Crystal record: BaAgVF7 (C2)

The starting structure is that of BaCuFeF7 (C2), with Fe replaced by V, and Cu replaced by Ag.

Method
VASP relaxed the atoms and the lattice in PBE+U, with PBE PAW potentials (F, V_pv, Ag, Ba_sv_GW), a 520 eV cutoff, Gaussian smearing of 0.05 eV, U = 3.25 eV on V d and 3×3×4 k-points along the computed cell's own vectors. r2SCAN was run once at that geometry, with no U, from the same starting spins. The spins are collinear and spin–orbit coupling is left out, so no moment has an orbital part. An atom's moment is the part within a sphere round it, so the atoms' moments needn't add up to the cell's. In a test, such moments on V to Ni lay typically 0.2 to 0.4 μB from measured ordered moments. In a test, a search of spin orders like the one below ended with antiparallel spins for three in four known antiferromagnets, and with parallel ones for seven in eight ferromagnets.

Computing times, on virtual CPUs of a shared server
Method | k-points | Work | Runs | Total CPU time
PBE+U (VASP) | 3×3×4 | 1 cell of 20 atoms, relaxed | 5 | 3.7 h
r2SCAN (VASP) | 3×3×4 | 1 cell of 20 atoms, fixed geometry | 1 | 1.9 h
A total includes any relaxation, mostly from another method's geometry, and further runs for band edges, spin states, other properties or references, whose cells and meshes can differ.

The PBE+U formation energy is against the pure elements, each relaxed by the same method but with no U on V. It includes the fitted corrections of Wang et al. (2021) that the Materials Project uses: −0.462 eV for each F and −1.700 eV for each V. In a test on known compounds, such values lay typically 0.05 eV per atom from measured enthalpies, and over 0.18 in one case of ten. It doesn't show whether the crystal is stable against other compounds.

Structure
The crystal is monoclinic, C2 (No. 5), with a = 11.526 Å, b = 10.431 Å, c = 5.852 Å, β = 116.5°. These and the sites are of the conventional cell, and the computed one has 20 atoms.

Element | Site | Position | Spin moment in PBE+U (μB) | Spin moment in r2SCAN (μB)
F | 4c | 0.1080, 0.4802, 0.2884 | 0.00 | −0.01
F | 4c | 0.3399, 0.0489, 0.1626 | 0.00 | 0.01
F | 4c | 0.2135, 0.1778, 0.4045 | −0.03 | −0.03
F | 4c | 0.2814, 0.7663, 0.0288 | 0.00 | 0.01
F | 4c | 0.0952, 0.0699, 0.7474 | −0.03 | −0.04
F | 4c | 0.1304, 0.9477, 0.1670 | 0.01 | 0.01
F | 2b | 0, 0.7794, 1/2 | −0.01 | −0.02
F | 2a | 0, 0.1908, 0 | 0.00 | 0.01
V | 4c | 0.1739, 0.1106, 0.0884 | 1.06 | 1.07
Ag | 4c | 0.3134, 0.3993, 0.3880 | −0.04 | −0.06
Ba | 2b | 0, 0.3489, 1/2 | 0.00 | 0.00
Ba | 2a | 0, 0.6795, 0 | 0.00 | 0.00

Results
Property | Method and value
Net spin moment of the 20-atom cell | PBE+U gives 2.00 μB, r2SCAN gives 2.00 μB
Formation energy | PBE+U gives −3.033 eV/atom
Volume | PBE+U gives 15.74 Å³ per atom

In PBE+U the state given has parallel spins, and a gap at the computed k-points. Its spins started with sizes of 3 μB on V. The crystal was first relaxed from a start with parallel spins, and one other pattern of signs was then tried at that geometry. The first state is the one given. The other had antiparallel spins that cancel, and lay 2 meV per atom of V above it. So small a difference leaves the true order open. The relaxation kept the symmetry of the atoms and their starting spins. Any distortions of under 0.02 Å were then averaged out.